Relaxed structures from a DFT study of interstitial Ag in Si3N4 (P63/m)

They can include metastable forms and reference structures, such as a clean host or a free molecule. Learned potentials proposed many of the starting structures, and made any amorphous part.

A periodic cell (AgN48Si36, charge +1), relaxed in r2SCAN:
85
Lattice="3.8028 -6.5866 5.8122 -7.6055 0 5.8122 -3.8028 -6.5866 -5.8122" pbc="T T T"
N -2.789 -8.763 -2.191
N -6.213 -6.383 -2.192
N -2.44 -4.605 -2.19
N -1.043 -10.981 -0.743
Si -3.602 -9.252 -0.737
N -5.184 -8.553 -0.738
N -9.009 -6.784 -0.743
N -1.426 -6.786 -0.735
Si -6.23 -5.434 -0.738
Si -1.609 -5.066 -0.737
N -4.833 -4.414 -0.736
N -1.392 -1.986 -0.744
Si -0.224 -10.491 0.718
N -7.616 -8.777 0.712
N -2.794 -8.76 0.716
N -0.015 -8.778 0.712
Si -6.023 -8.103 0.712
Si -8.994 -7.738 0.719
Si -1.396 -7.737 0.715
N -6.208 -6.381 0.714
N -2.44 -4.61 0.715
Si -4.026 -3.912 0.714
N -3.814 -2.195 0.712
Si -2.225 -1.521 0.717
Si -2.43 -12.021 2.169
Si -5.386 -11.638 2.153
N -3.805 -10.97 2.168
N -1.03 -11.004 2.163
Si -3.604 -9.251 2.166
N -5.195 -8.564 2.165
N -9.036 -6.786 2.165
N -1.413 -6.788 2.167
Si -6.23 -5.434 2.164
Si 1.349 -5.417 2.152
Si -9.215 -5.065 2.17
Si -1.61 -5.067 2.166
N -7.617 -4.399 2.169
N -4.838 -4.401 2.167
N -0.02 -4.383 2.168
Si -7.407 -2.696 2.153
Si 0.202 -2.667 2.169
N -1.379 -1.963 2.162
N -6.256 -11.203 3.621
Si -0.233 -10.514 3.621
Si -7.85 -10.431 3.618
N -2.806 -8.75 3.62
N -0.044 -8.795 3.618
N -7.615 -8.744 3.618
Si 1.534 -8.154 3.618
Si -6.014 -8.091 3.617
Si -9.009 -7.721 3.622
Si -1.41 -7.735 3.619
N -6.194 -6.374 3.618
N 1.408 -6.39 3.619
N -2.442 -4.627 3.62
Si -4.019 -3.925 3.618
N -6.593 -2.16 3.62
N -3.786 -2.212 3.618
Si -2.203 -1.518 3.62
Si -5.13 -1.166 3.619
Si -5.381 -11.633 5.088
N -3.802 -10.966 5.073
Si -3.604 -9.249 5.071
N -5.195 -8.562 5.072
N -1.413 -6.79 5.074
Si -6.228 -5.435 5.07
Si 1.343 -5.416 5.086
Si -1.613 -5.068 5.072
N -7.615 -4.403 5.073
N -4.837 -4.401 5.072
N -0.025 -4.383 5.073
Si -7.404 -2.701 5.087
N -6.244 -11.2 6.523
N -2.8 -8.75 6.529
Si -6.031 -8.108 6.521
Si -1.387 -7.741 6.522
N -6.197 -6.38 6.528
N 1.4 -6.38 6.521
N -2.447 -4.622 6.529
Si -4.027 -3.902 6.521
N -6.598 -2.171 6.522
N -5.197 -8.573 7.981
N -1.402 -6.787 7.982
N -4.845 -4.392 7.981
Ag -3.814 -6.583 9.489

A periodic cell (AgN48Si36, charge +3), relaxed in r2SCAN:
85
Lattice="3.8028 -6.5866 5.8122 -7.6055 0 5.8122 -3.8028 -6.5866 -5.8122" pbc="T T T"
N -2.866 -8.882 -2.196
Si -1.553 -7.866 -2.189
N -6.151 -6.38 -2.199
N -2.455 -4.545 -2.193
N -1.055 -10.968 -0.753
Si -6.188 -5.443 -0.758
Si -3.642 -9.316 -0.716
N -5.199 -8.596 -0.746
N -9.058 -6.796 -0.743
N -1.604 -6.813 -0.732
Si -1.728 -5.027 -0.679
N -4.833 -4.368 -0.738
N -1.386 -2.009 -0.742
Si -0.269 -10.468 0.694
N -2.804 -8.812 0.713
N -0.026 -8.754 0.709
Si -5.994 -8.127 0.709
Si -9.025 -7.757 0.688
Si -1.437 -7.764 0.743
N -6.086 -6.397 0.691
Si -4.025 -3.832 0.695
N -3.808 -2.136 0.682
Si -2.201 -1.504 0.708
N -7.607 -8.728 0.754
N -2.467 -4.571 0.759
N -7.588 -4.447 2.044
N -5.192 -8.639 2.15
Si -5.987 -5.444 2.086
Si -9.344 -5.022 2.099
N -0.014 -4.446 2.134
Si 0.161 -2.726 2.141
Si -2.404 -12.031 2.162
Si -5.414 -11.661 2.17
N -3.806 -11.015 2.187
N -1.038 -10.968 2.159
Si -3.595 -9.297 2.175
N -9.212 -6.813 2.165
N -1.469 -6.798 2.167
Si 1.411 -5.448 2.186
Si -1.626 -5.084 2.188
N -4.788 -4.287 2.163
Si -7.393 -2.668 2.162
N -1.394 -1.997 2.154
N -6.241 -11.181 3.614
Si -7.827 -10.496 3.625
Si -0.26 -10.453 3.61
N -2.801 -8.788 3.626
N -7.637 -8.743 3.631
N -0.025 -8.747 3.618
Si -5.946 -8.186 3.625
Si 1.586 -8.116 3.624
Si -1.429 -7.731 3.628
N -5.697 -6.407 3.628
N 1.429 -6.393 3.625
Ag -7.75 -5.992 3.616
N -2.429 -4.6 3.632
Si -3.973 -3.848 3.63
N -6.584 -2.226 3.618
N -3.798 -2.147 3.616
Si -2.197 -1.511 3.614
Si -5.204 -1.152 3.611
Si -5.421 -11.66 5.051
N -3.802 -11.016 5.096
Si -3.587 -9.286 5.083
N -5.198 -8.652 5.101
N -1.469 -6.791 5.074
Si 1.388 -5.449 5.074
Si -1.631 -5.081 5.088
N -0.022 -4.441 5.093
N -4.77 -4.298 5.103
Si -7.402 -2.671 5.067
Si -5.983 -5.447 5.164
N -7.583 -4.449 5.177
N -6.288 -11.168 6.471
N -2.788 -8.779 6.529
Si -6.011 -8.15 6.54
Si -1.416 -7.719 6.524
N 1.443 -6.379 6.524
N -2.432 -4.595 6.541
N -6.6 -2.216 6.525
N -6.097 -6.415 6.555
Si -3.984 -3.856 6.57
N -5.198 -8.625 7.994
N -1.45 -6.793 7.981
N -4.835 -4.376 7.986

A periodic cell (AgN48Si36, charge -1), relaxed in r2SCAN:
85
Lattice="3.8028 -6.5866 5.8122 -7.6055 0 5.8122 -3.8028 -6.5866 -5.8122" pbc="T T T"
N -2.801 -8.747 -2.182
N -6.172 -6.378 -2.183
N -2.435 -4.641 -2.182
N -1.053 -10.98 -0.741
Si -3.603 -9.252 -0.73
N -5.185 -8.553 -0.736
N -8.976 -6.77 -0.737
N -1.418 -6.802 -0.734
Si -6.21 -5.433 -0.731
Si -1.599 -5.083 -0.729
N -4.812 -4.415 -0.736
N -1.374 -2.016 -0.743
Si -0.223 -10.507 0.71
N -7.603 -8.768 0.707
N -2.795 -8.755 0.72
N -0.019 -8.789 0.705
Si -6.01 -8.1 0.717
Si -8.987 -7.729 0.709
Si -1.393 -7.743 0.719
N -6.183 -6.38 0.719
N -2.432 -4.632 0.721
Si -4.009 -3.924 0.717
N -3.787 -2.213 0.7
Si -2.199 -1.53 0.708
Si -2.424 -12.029 2.168
Si -5.384 -11.65 2.184
N -3.785 -10.969 2.166
N -1.017 -11.002 2.169
Si -3.59 -9.257 2.178
N -5.169 -8.539 2.168
N -9.019 -6.796 2.171
N -1.431 -6.795 2.169
Si -6.22 -5.441 2.177
Si 1.359 -5.423 2.179
Si -9.203 -5.067 2.17
Si -1.604 -5.069 2.18
N -7.607 -4.415 2.165
N -4.81 -4.431 2.168
N -0.023 -4.379 2.168
Si -7.392 -2.692 2.183
Si 0.213 -2.67 2.17
N -1.378 -1.97 2.17
N -6.115 -11.003 3.644
Si -7.813 -10.514 3.618
Si -0.207 -10.501 3.622
N -7.608 -8.781 3.63
N -2.78 -8.757 3.632
N -0.003 -8.788 3.628
Si -6.012 -8.125 3.629
Si 1.601 -8.106 3.616
Si -8.989 -7.749 3.623
Si -1.37 -7.735 3.629
N -6.194 -6.392 3.63
N 1.204 -6.383 3.635
N -2.44 -4.614 3.633
Si -4.033 -3.902 3.63
N -6.471 -2.386 3.642
N -3.807 -2.192 3.63
Si -2.22 -1.518 3.622
Si -5.211 -1.142 3.614
Si -5.368 -11.623 5.083
N -3.774 -10.966 5.102
Si -3.577 -9.247 5.093
N -5.161 -8.538 5.091
N -1.428 -6.789 5.087
Si -6.219 -5.455 5.09
Si 1.347 -5.428 5.079
Si -1.612 -5.062 5.091
N -7.609 -4.426 5.102
N -4.815 -4.438 5.09
N -0.022 -4.377 5.097
Si -7.381 -2.717 5.081
N -6.244 -11.219 6.523
Si -6.028 -8.134 6.535
Si -1.346 -7.741 6.532
N 1.435 -6.388 6.518
Si -4.03 -3.891 6.534
N -6.595 -2.158 6.522
N -2.761 -8.761 6.552
N -6.207 -6.401 6.552
N -2.438 -4.6 6.552
N -5.261 -8.73 7.967
N -1.192 -6.779 7.96
N -4.926 -4.261 7.969
Ag -3.791 -6.589 8.909

A periodic cell (AgN48Si36, charge -3), relaxed in r2SCAN:
85
Lattice="3.8028 -6.5866 5.8122 -7.6055 0 5.8122 -3.8028 -6.5866 -5.8122" pbc="T T T"
N -2.81 -8.734 -2.16
N -6.161 -6.38 -2.173
N -2.429 -4.65 -2.176
N -1.073 -11.003 -0.743
Si -3.612 -9.248 -0.725
N -5.193 -8.543 -0.739
N -9.03 -6.756 -0.749
N -1.423 -6.823 -0.74
Si -6.215 -5.433 -0.727
Si -1.599 -5.11 -0.717
N -4.801 -4.438 -0.73
N -1.364 -2.039 -0.744
N -7.593 -8.701 0.636
Si -0.232 -10.519 0.693
N -0.025 -8.8 0.712
N -2.805 -8.738 0.724
Si -6.01 -8.068 0.71
Si -9.012 -7.71 0.687
Si -1.389 -7.745 0.719
N -6.184 -6.355 0.732
N -2.415 -4.635 0.732
Si -3.994 -3.927 0.719
N -3.771 -2.213 0.673
Si -2.171 -1.545 0.721
Si -2.435 -12.038 2.179
Si -5.344 -11.62 2.151
N -1.01 -11.025 2.165
N -3.758 -10.931 2.175
Si -3.592 -9.226 2.187
N -5.177 -8.526 2.168
N -9.011 -6.788 2.171
N -1.445 -6.799 2.165
Si -6.237 -5.403 2.189
Si -1.542 -5.059 2.192
Si -9.175 -5.043 2.167
N -7.603 -4.356 2.164
N -4.797 -4.443 2.154
N 0.062 -4.442 2.223
Si 0.262 -2.734 2.189
N -1.369 -2.016 2.185
Si -7.333 -2.547 2.278
Si -7.872 -10.622 3.53
Si -5.426 -1.114 3.545
N -6.129 -11.052 3.61
Si -0.212 -10.537 3.618
N -7.606 -8.818 3.641
N -0.045 -8.831 3.63
N -2.793 -8.738 3.639
Si -6.034 -8.132 3.639
Si -8.975 -7.774 3.615
Si -1.37 -7.726 3.626
N -6.201 -6.388 3.634
N -2.434 -4.576 3.62
Si -4.065 -3.859 3.618
N -3.866 -2.15 3.582
Si -2.262 -1.533 3.612
Si 1.542 -8.142 3.654
N 1.09 -6.467 3.736
N -6.369 -2.643 3.772
Si -5.38 -11.626 5.065
N -3.778 -10.967 5.092
Si -3.57 -9.247 5.111
N -5.167 -8.56 5.098
N -1.468 -6.773 5.07
Si -6.204 -5.467 5.119
Si 1.324 -5.459 5.102
Si -1.631 -5.044 5.084
N -4.773 -4.478 5.089
N -0.031 -4.376 5.133
Si -7.38 -2.777 5.123
N -7.622 -4.477 5.171
N -6.24 -11.204 6.519
N -2.726 -8.764 6.543
Si -1.322 -7.716 6.514
N 1.471 -6.402 6.545
N -2.438 -4.548 6.548
Si -4.03 -3.815 6.498
N -6.637 -2.116 6.532
Si -6.028 -8.14 6.552
N -6.189 -6.423 6.552
N -1.08 -6.705 7.878
N -5.039 -3.951 7.854
N -5.279 -8.712 8.007
Si -5.98 -5.483 8.07
Ag -3.799 -6.59 8.702

A periodic cell (AgN48Si36, charge -2, atomic moments summing to 0.5 μB), relaxed in r2SCAN:
85
Lattice="3.8028 -6.5866 5.8122 -7.6055 0 5.8122 -3.8028 -6.5866 -5.8122" pbc="T T T"
N -2.802 -8.756 -2.171
N -6.161 -6.378 -2.178
N -2.438 -4.644 -2.179
N -1.046 -10.997 -0.755
Si -3.611 -9.255 -0.727
N -5.192 -8.552 -0.74
N -8.956 -6.751 -0.699
N -1.445 -6.805 -0.73
Si -6.211 -5.435 -0.73
Si -1.603 -5.088 -0.722
N -4.807 -4.421 -0.73
N -1.366 -2.019 -0.744
Si -0.232 -10.517 0.708
N -2.8 -8.756 0.723
N -0.031 -8.801 0.706
N -7.591 -8.741 0.699
Si -6.004 -8.089 0.715
Si -8.987 -7.725 0.714
Si -1.395 -7.743 0.723
N -6.164 -6.372 0.722
N -2.414 -4.625 0.733
Si -3.995 -3.922 0.72
N -3.776 -2.211 0.683
Si -2.18 -1.536 0.716
N -7.613 -4.424 2.148
Si -2.434 -12.035 2.176
Si -5.381 -11.645 2.173
N -3.783 -10.958 2.178
N -1.024 -11.008 2.17
Si -3.591 -9.251 2.184
N -5.168 -8.532 2.172
N -9.035 -6.799 2.185
N -1.445 -6.799 2.171
Si -6.21 -5.426 2.172
Si -9.207 -5.071 2.17
Si -1.553 -5.062 2.188
N -4.803 -4.422 2.163
N 0.056 -4.441 2.185
Si -7.397 -2.695 2.195
Si 0.242 -2.728 2.176
N -1.37 -2.007 2.179
N -6.136 -11.025 3.642
Si -7.813 -10.472 3.613
Si -0.213 -10.513 3.621
N -2.781 -8.755 3.635
N -0.021 -8.805 3.627
Si -6.003 -8.102 3.635
Si 1.577 -8.121 3.632
Si -9.003 -7.748 3.632
Si -1.371 -7.73 3.628
N -6.176 -6.375 3.619
N -2.432 -4.583 3.626
Si -4.046 -3.863 3.63
N -3.859 -2.15 3.62
Si -2.251 -1.528 3.617
Si -5.347 -1.069 3.598
N -7.597 -8.748 3.657
N 1.141 -6.43 3.709
N -6.464 -2.476 3.654
Si -5.372 -11.625 5.087
N -3.774 -10.964 5.098
Si -3.571 -9.247 5.098
N -5.16 -8.551 5.09
N -1.461 -6.784 5.079
Si -6.225 -5.452 5.091
Si 1.338 -5.443 5.093
Si -1.62 -5.054 5.088
N -7.621 -4.437 5.107
N -4.81 -4.433 5.098
N -0.025 -4.38 5.12
Si -7.381 -2.734 5.085
N -6.249 -11.212 6.527
Si -6.039 -8.14 6.531
Si -1.335 -7.734 6.523
N -6.261 -6.427 6.502
N 1.465 -6.392 6.537
N -2.434 -4.57 6.548
Si -4.026 -3.859 6.534
N -6.597 -2.161 6.521
N -2.753 -8.768 6.558
N -1.128 -6.746 7.905
N -5.279 -8.744 7.976
Si -6.065 -5.523 8.016
N -4.938 -4.124 7.969
Ag -3.799 -6.593 8.699

A periodic cell (AgN48Si36, atomic moments summing to 0.6 μB), relaxed in r2SCAN:
85
Lattice="3.8028 -6.5866 5.8122 -7.6055 0 5.8122 -3.8028 -6.5866 -5.8122" pbc="T T T"
N -2.789 -8.757 -2.194
N -6.188 -6.383 -2.194
N -2.432 -4.625 -2.194
N -1.062 -10.947 -0.734
Si -3.592 -9.256 -0.738
N -5.176 -8.556 -0.74
N -8.948 -6.781 -0.734
N -1.414 -6.794 -0.741
Si -6.219 -5.438 -0.738
Si -1.599 -5.072 -0.738
N -4.82 -4.417 -0.74
N -1.397 -2.037 -0.735
Si -0.218 -10.491 0.715
N -7.601 -8.787 0.715
N -2.787 -8.752 0.714
N -0.002 -8.777 0.716
Si -6.009 -8.11 0.713
Si -8.976 -7.742 0.714
Si -1.384 -7.738 0.713
N -6.187 -6.388 0.714
N -2.437 -4.626 0.715
Si -4.017 -3.919 0.713
N -3.807 -2.203 0.714
Si -2.214 -1.533 0.713
Si -2.412 -12.027 2.162
Si -5.371 -11.635 2.162
N -3.781 -10.973 2.159
N -1.014 -11.003 2.165
Si -3.585 -9.254 2.169
N -5.173 -8.559 2.165
N -9.022 -6.797 2.165
N -1.412 -6.789 2.164
Si -6.222 -5.445 2.168
Si 1.352 -5.424 2.163
Si -9.209 -5.074 2.163
Si -1.603 -5.066 2.169
N -7.612 -4.415 2.16
N -4.825 -4.419 2.165
N -0.015 -4.378 2.161
Si -7.389 -2.707 2.162
Si 0.211 -2.665 2.163
N -1.375 -1.967 2.165
N -6.168 -11.093 3.62
Si -7.825 -10.487 3.621
Si -0.213 -10.505 3.62
N -7.608 -8.774 3.619
N -2.781 -8.753 3.621
N -0.007 -8.79 3.619
Si -6.01 -8.118 3.621
Si 1.586 -8.123 3.62
Si -8.991 -7.74 3.62
Si -1.374 -7.735 3.62
N -6.19 -6.391 3.621
N 1.283 -6.385 3.619
N -2.438 -4.62 3.621
Si -4.024 -3.913 3.62
N -6.521 -2.288 3.619
N -3.794 -2.202 3.62
Si -2.206 -1.521 3.62
Si -5.167 -1.155 3.62
Si -5.371 -11.635 5.079
N -3.783 -10.968 5.081
Si -3.584 -9.25 5.074
N -5.171 -8.552 5.078
N -1.416 -6.791 5.077
Si -6.218 -5.447 5.075
Si 1.354 -5.424 5.078
Si -1.605 -5.068 5.074
N -7.606 -4.416 5.081
N -4.821 -4.422 5.078
N -0.018 -4.383 5.08
Si -7.389 -2.707 5.078
N -6.24 -11.208 6.517
N -2.783 -8.756 6.535
Si -6.014 -8.114 6.528
Si -1.375 -7.74 6.527
N -6.191 -6.388 6.536
N 1.419 -6.39 6.515
N -2.435 -4.622 6.535
Si -4.019 -3.912 6.528
N -6.586 -2.168 6.516
N -5.195 -8.614 7.977
N -1.349 -6.782 7.977
N -4.859 -4.372 7.978
Ag -3.801 -6.588 9.452

A periodic cell (AgN48Si36, charge +2, atomic moments summing to 0.8 μB), relaxed in r2SCAN:
85
Lattice="3.8028 -6.5866 5.8122 -7.6055 0 5.8122 -3.8028 -6.5866 -5.8122" pbc="T T T"
N -2.866 -8.885 -2.194
Si -1.555 -7.868 -2.19
N -6.149 -6.379 -2.197
N -2.45 -4.546 -2.192
N -1.051 -10.975 -0.751
Si -6.191 -5.438 -0.757
Si -3.643 -9.325 -0.715
N -5.197 -8.591 -0.743
N -9.061 -6.792 -0.742
N -1.625 -6.818 -0.727
Si -1.714 -5.034 -0.685
N -4.828 -4.372 -0.739
N -1.385 -2.002 -0.742
Si -0.264 -10.465 0.695
N -2.807 -8.815 0.716
N -0.03 -8.75 0.705
Si -6 -8.125 0.71
Si -9.033 -7.756 0.69
Si -1.442 -7.764 0.742
N -6.088 -6.393 0.693
Si -4.019 -3.825 0.693
N -3.806 -2.137 0.687
Si -2.207 -1.505 0.708
N -7.613 -8.725 0.752
N -2.462 -4.571 0.753
N -5.191 -8.638 2.149
Si -5.999 -5.434 2.091
Si -9.33 -5.027 2.107
N -7.588 -4.437 2.064
N -0.016 -4.445 2.129
Si 0.16 -2.729 2.141
Si -2.407 -12.028 2.163
Si -5.407 -11.657 2.17
N -3.805 -11.015 2.192
N -1.032 -10.975 2.159
Si -3.594 -9.305 2.177
N -9.233 -6.815 2.158
N -1.475 -6.799 2.169
Si 1.403 -5.444 2.185
Si -1.623 -5.083 2.185
N -4.786 -4.288 2.16
Si -7.396 -2.666 2.163
N -1.39 -1.99 2.156
N -6.241 -11.184 3.615
Si -7.827 -10.494 3.627
Si -0.254 -10.449 3.609
N -2.803 -8.786 3.627
N -7.637 -8.748 3.628
N -0.026 -8.749 3.612
Si -5.948 -8.19 3.625
Si 1.578 -8.117 3.623
Si -1.423 -7.736 3.629
N -5.671 -6.406 3.625
N 1.429 -6.391 3.624
Ag -7.729 -6.058 3.613
N -2.432 -4.603 3.63
Si -3.973 -3.844 3.628
N -6.585 -2.216 3.618
N -3.796 -2.146 3.623
Si -2.198 -1.511 3.615
Si -5.199 -1.15 3.613
Si -5.416 -11.654 5.054
N -3.8 -11.013 5.1
Si -3.587 -9.288 5.084
N -5.196 -8.648 5.102
N -1.473 -6.793 5.074
Si 1.379 -5.445 5.074
Si -1.626 -5.08 5.087
N -0.026 -4.442 5.089
N -4.77 -4.299 5.102
Si -7.403 -2.673 5.066
Si -5.994 -5.439 5.157
N -7.582 -4.442 5.157
N -6.279 -11.164 6.478
N -2.788 -8.776 6.53
Si -6.019 -8.148 6.538
Si -1.405 -7.723 6.525
N 1.444 -6.378 6.524
N -2.435 -4.597 6.54
N -6.603 -2.219 6.523
N -6.1 -6.409 6.55
Si -3.986 -3.852 6.57
N -5.196 -8.613 7.991
N -1.454 -6.792 7.981
N -4.834 -4.381 7.986

A periodic cell (AgN48Si36, charge -5), relaxed in r2SCAN:
85
Lattice="3.8028 -6.5866 5.8122 -7.6055 0 5.8122 -3.8028 -6.5866 -5.8122" pbc="T T T"
N -2.815 -8.736 -2.16
N -6.157 -6.372 -2.161
N -2.439 -4.661 -2.162
N -1.089 -11.008 -0.74
Si -3.619 -9.245 -0.719
N -5.188 -8.523 -0.741
N -1.437 -6.823 -0.741
N -8.986 -6.729 -0.738
Si -6.195 -5.419 -0.72
Si -1.596 -5.104 -0.72
N -4.785 -4.421 -0.741
N -1.333 -2.032 -0.739
Si -0.255 -10.54 0.696
N -2.82 -8.756 0.734
N -0.064 -8.817 0.655
N -7.6 -8.71 0.653
Si -6.01 -8.074 0.712
Si -1.41 -7.757 0.713
Si -8.998 -7.685 0.698
N -6.168 -6.355 0.733
N -2.417 -4.655 0.733
Si -3.986 -3.932 0.712
N -3.743 -2.237 0.653
Si -2.155 -1.541 0.696
Si -2.502 -12.037 2.181
N -3.855 -10.986 2.195
N -1.047 -11.006 2.179
Si -3.611 -9.293 2.198
N -5.167 -8.517 2.154
N -9.008 -6.766 2.182
N -1.448 -6.805 2.154
Si -6.241 -5.401 2.198
Si -1.554 -5.07 2.197
Si -9.172 -4.99 2.179
N -4.791 -4.441 2.153
N 0.033 -4.434 2.195
N -7.585 -4.344 2.193
Si 0.263 -2.736 2.181
N -1.358 -1.994 2.18
Si -7.803 -10.723 3.527
Si 1.778 -7.991 3.528
Si -5.387 -1.056 3.53
Si -0.192 -10.47 3.607
N -7.627 -8.833 3.611
N -2.756 -8.757 3.625
N 0.053 -8.778 3.609
Si -6.039 -8.188 3.625
Si -8.971 -7.776 3.607
Si -1.3 -7.726 3.624
N -6.203 -6.412 3.623
N -2.445 -4.596 3.624
Si -4.066 -3.854 3.623
N -3.837 -2.156 3.61
Si -2.249 -1.521 3.608
N -6.009 -10.799 3.754
N 0.959 -6.393 3.754
N -6.356 -2.57 3.756
Si -5.348 -11.581 5.108
Si -3.548 -9.224 5.109
N -5.133 -8.504 5.084
N -1.477 -6.781 5.081
Si -6.212 -5.493 5.106
Si 1.295 -5.431 5.109
Si -1.647 -5.049 5.108
N -4.797 -4.477 5.08
Si -7.355 -2.757 5.111
N -3.739 -10.947 5.151
N -7.611 -4.468 5.152
N -0.06 -4.354 5.152
N -6.276 -11.259 6.534
N -2.714 -8.757 6.545
Si -6.06 -8.183 6.51
Si -1.295 -7.746 6.508
N -6.224 -6.447 6.543
N 1.478 -6.395 6.536
N -2.469 -4.56 6.544
Si -4.054 -3.834 6.506
N -6.611 -2.114 6.537
N -5.399 -8.964 7.863
N -0.958 -6.784 7.862
N -5.052 -4.021 7.861
Si -3.605 -9.041 8.089
Si -6.021 -5.534 8.087
Si -1.776 -5.186 8.089
Ag -3.803 -6.589 8.714

A periodic cell (AgN48Si36, charge -4, atomic moments summing to 0.5 μB), relaxed in r2SCAN:
85
Lattice="3.8028 -6.5866 5.8122 -7.6055 0 5.8122 -3.8028 -6.5866 -5.8122" pbc="T T T"
N -2.811 -8.751 -2.171
N -6.154 -6.377 -2.163
N -2.448 -4.659 -2.175
N -1.087 -10.969 -0.747
Si -3.621 -9.243 -0.716
N -5.189 -8.528 -0.741
N -1.456 -6.803 -0.727
N -8.946 -6.735 -0.7
Si -6.205 -5.424 -0.732
Si -1.602 -5.08 -0.725
N -4.8 -4.409 -0.741
N -1.36 -2.056 -0.711
N -3.752 -2.244 0.648
Si -0.259 -10.525 0.722
N -2.805 -8.769 0.733
N -0.03 -8.808 0.679
N -7.596 -8.741 0.713
Si -6.003 -8.098 0.718
Si -1.4 -7.753 0.724
Si -8.984 -7.716 0.705
N -6.15 -6.374 0.719
N -2.417 -4.649 0.733
Si -3.985 -3.934 0.709
Si -2.173 -1.537 0.701
Si -2.523 -12.049 2.18
N -3.885 -11.003 2.215
N -1.069 -10.989 2.183
Si -3.602 -9.313 2.197
N -5.157 -8.518 2.168
N -9.045 -6.796 2.182
N -1.452 -6.8 2.155
Si -6.192 -5.446 2.175
Si -9.213 -5.061 2.179
Si -1.543 -5.07 2.185
N -7.598 -4.462 2.156
N -4.795 -4.426 2.163
N 0.052 -4.43 2.162
Si -7.387 -2.741 2.159
Si 0.234 -2.727 2.169
N -1.373 -1.995 2.185
Si -5.347 -1.004 3.543
Si -0.2 -10.451 3.608
Si -7.824 -10.436 3.646
N -2.734 -8.775 3.622
N 0.083 -8.761 3.59
N -7.613 -8.715 3.648
Si -5.998 -8.116 3.626
Si 1.8 -7.913 3.578
Si -9.019 -7.732 3.63
Si -1.28 -7.715 3.624
N -6.166 -6.381 3.622
N -2.43 -4.596 3.62
Si -4.036 -3.863 3.636
N -6.487 -2.431 3.622
N -3.855 -2.16 3.643
Si -2.259 -1.521 3.619
N -6.156 -10.911 3.734
N 0.887 -6.367 3.764
Si -5.388 -11.599 5.104
N -3.773 -10.956 5.126
Si -3.544 -9.238 5.082
N -5.127 -8.522 5.067
N -1.503 -6.793 5.091
Si -6.227 -5.462 5.099
Si 1.297 -5.416 5.109
Si -1.63 -5.054 5.104
N -7.615 -4.436 5.091
N -4.827 -4.425 5.097
Si -7.38 -2.722 5.073
N -0.051 -4.346 5.157
Si -6.02 -8.164 6.513
Si -1.297 -7.761 6.508
N -6.264 -6.442 6.505
N 1.503 -6.384 6.526
N -2.443 -4.535 6.516
Si -4.028 -3.869 6.544
N -6.581 -2.166 6.52
N -6.281 -11.242 6.55
N -2.716 -8.795 6.552
N -5.252 -8.851 7.883
N -0.888 -6.81 7.853
Si -1.8 -5.264 8.039
N -4.922 -4.159 7.995
Si -6.061 -5.586 8.074
Ag -3.803 -6.588 8.716

A periodic cell (AgN48Si36, charge +1), relaxed in r2SCAN:
85
Lattice="3.8028 -6.5866 5.8122 -7.6055 0 5.8122 -3.8028 -6.5866 -5.8122" pbc="T T T"
N -2.774 -8.773 -2.183
N -6.208 -6.387 -2.182
N -2.426 -4.605 -2.181
N -1.021 -11 -0.73
Si -3.588 -9.262 -0.729
N -5.172 -8.561 -0.729
N -9.015 -6.793 -0.73
N -1.41 -6.789 -0.728
Si -6.226 -5.437 -0.729
Si -1.594 -5.067 -0.729
N -4.827 -4.415 -0.729
N -1.373 -1.974 -0.731
Si -0.211 -10.503 0.728
N -7.607 -8.782 0.725
N -2.778 -8.762 0.721
N -0.002 -8.787 0.725
Si -6.011 -8.111 0.721
Si -8.988 -7.743 0.728
Si -1.381 -7.74 0.722
N -6.197 -6.389 0.721
N -2.433 -4.615 0.721
Si -4.017 -3.915 0.721
N -3.8 -2.198 0.724
Si -2.209 -1.521 0.727
Si -2.411 -12.024 2.179
Si -5.364 -11.62 2.165
N -3.783 -10.97 2.176
N -1.013 -11.009 2.177
Si -3.585 -9.252 2.172
N -5.179 -8.572 2.174
N -9.027 -6.796 2.176
N -1.398 -6.79 2.175
Si -6.218 -5.445 2.173
Si 1.335 -5.425 2.163
Si -9.207 -5.077 2.18
Si -1.604 -5.068 2.173
N -7.609 -4.417 2.175
N -4.831 -4.405 2.174
N -0.017 -4.379 2.175
Si -7.379 -2.722 2.164
Si 0.208 -2.665 2.179
N -1.37 -1.961 2.177
N -6.238 -11.199 3.627
Si -7.832 -10.456 3.641
Si -0.218 -10.511 3.632
N -7.603 -8.763 3.63
N -2.79 -8.755 3.628
N -0.021 -8.792 3.628
Si -6.004 -8.101 3.625
Si 1.561 -8.144 3.64
Si -8.993 -7.732 3.633
Si -1.392 -7.739 3.626
N -6.185 -6.382 3.628
N 1.409 -6.392 3.626
N -2.433 -4.63 3.628
Si -4.012 -3.926 3.625
N -6.579 -2.174 3.626
N -3.785 -2.212 3.63
Si -2.199 -1.522 3.632
Si -5.138 -1.166 3.641
Si -5.387 -11.65 5.093
N -3.802 -10.977 5.08
Si -3.591 -9.262 5.077
N -5.177 -8.564 5.08
N -1.404 -6.793 5.082
Si -6.223 -5.434 5.077
Si 1.373 -5.43 5.092
Si -1.592 -5.069 5.078
N -7.604 -4.396 5.08
N -4.824 -4.409 5.082
N -0.002 -4.393 5.08
Si -7.394 -2.687 5.092
N -6.23 -11.201 6.536
N -2.782 -8.765 6.535
Si -6.021 -8.114 6.524
Si -1.373 -7.748 6.524
N -6.197 -6.386 6.534
N 1.406 -6.384 6.536
N -2.427 -4.616 6.537
Si -4.013 -3.905 6.525
N -6.584 -2.181 6.536
N -5.169 -8.563 7.99
N -1.41 -6.786 7.99
N -4.831 -4.416 7.991
Ag -3.803 -6.587 8.713
